Tetragonal MnZnSi from first principles

This crystal was derived from MnAlGe (P4/nmm) by replacing Al by Zn, then replacing Ge by Si.

Our DFT code relaxed the cell in r2SCAN, with our DFT code's soft PAW datasets, plane waves to 500 eV, Gaussian smearing of 0.1 eV. A copy was also relaxed with the hybrid HISS (our DFT code), PBEsol (our DFT code) and the machine-learned potential SevenNet-0.

Computing times, on virtual CPUs of a shared AMD EPYC server
Method | k-points | One run
r2SCAN (our DFT code) | 9×9×6 | 58 s on 1 CPU
PBEsol (our DFT code) | 9×9×6 | 40 s on 1 CPU
r2SCAN+SOC (VASP) | 9×9×6 | not given
r2SCAN (our DFT code, second run) | 9×9×6 | 38 s on 1 CPU
r2SCAN-L (VASP) | 9×9×6 | not given
HSE06 (our DFT code) | 7×7×5 | 77 s on 4 CPUs
HISS (our DFT code) | 7×7×5 | 80 s on 4 CPUs
SevenNet-0 | n/a | under 1 s on 1 CPU
PBEsol+DMFT (w2dynamics) | 12×12×8 | not given
One run is the wall time to compute the 6-atom cell from scratch, at fixed geometry with those k-points, plus any analysis of its bands, orbitals and charges, which differs between methods. DMFT's k-points and times are for primitive cells, which can have fewer atoms, and one run covers its bands and all the iterations of its loop.

r2SCAN tends to overstate a metal's moments. The formation energy's elemental references include antiferromagnetic fcc Mn. HISS tends to make a metal's bands too wide and its moments too large, so a GGA is often nearer to measurement. HISS is a doubly range-separated hybrid on PBE, with exact exchange only at middle range. The density of states is a broadened average over interpolated bands, and can be 20% or more from the value at the Fermi level itself. Bulk MnZnSi was computed with parallel spins. At its relaxed geometry under PBEsol, the lower of two antiparallel starts ends about 25 meV per magnetic atom lower, so the moment, gap and stability given are not the ground state's. That test may not hold for r2SCAN, which finds much larger moments.

Property | Method and value
Formation energy (eV/atom) | r2SCAN gives −0.111, PBEsol gives −0.168, SevenNet-0 gives −0.097
Spin moment per atom (μB) | r2SCAN gives 0.74, HISS gives 1.27, PBEsol gives 0.55
Volume per atom (Å³) | r2SCAN gives 13.77, PBEsol gives 13.28, SevenNet-0 gives 13.84
Bulk modulus (GPa) | PBEsol gives 140, SevenNet-0 gives 96
Density of states at E_F (states/eV per atom) | r2SCAN gives 0.46, HISS gives 0.26, PBEsol gives 0.47
Shear modulus (GPa) | PBEsol gives 53, SevenNet-0 gives 20
Debye temperature from elasticity (K) | PBEsol gives 412, SevenNet-0 gives 256

It has no band gap in r2SCAN, and the states at the Fermi level are mainly Mn d. It has none in HISS either. Dynamical mean-field theory (PBEsol+DMFT in w2dynamics; U = 6 eV and J = 0.76 eV on Mn d) describes the paramagnet at 600 K. Such results depend on U and J. The paramagnet is a bad metal, in which d electrons of Mn scatter too strongly to form quasiparticles, so it has no mass enhancement. It has unscreened d moments of up to 1.8 μB.

At 0 K, r2SCAN finds no imaginary vibration at the zone centre.

Tetragonal, P4/nmm (No. 129, origin choice 1), with a = 3.723 Å, c = 5.959 Å
Zn 2c (1/2, 0, 0.320)
Mn 2a (0, 0, 0)
Si 2c (0, 1/2, 0.264)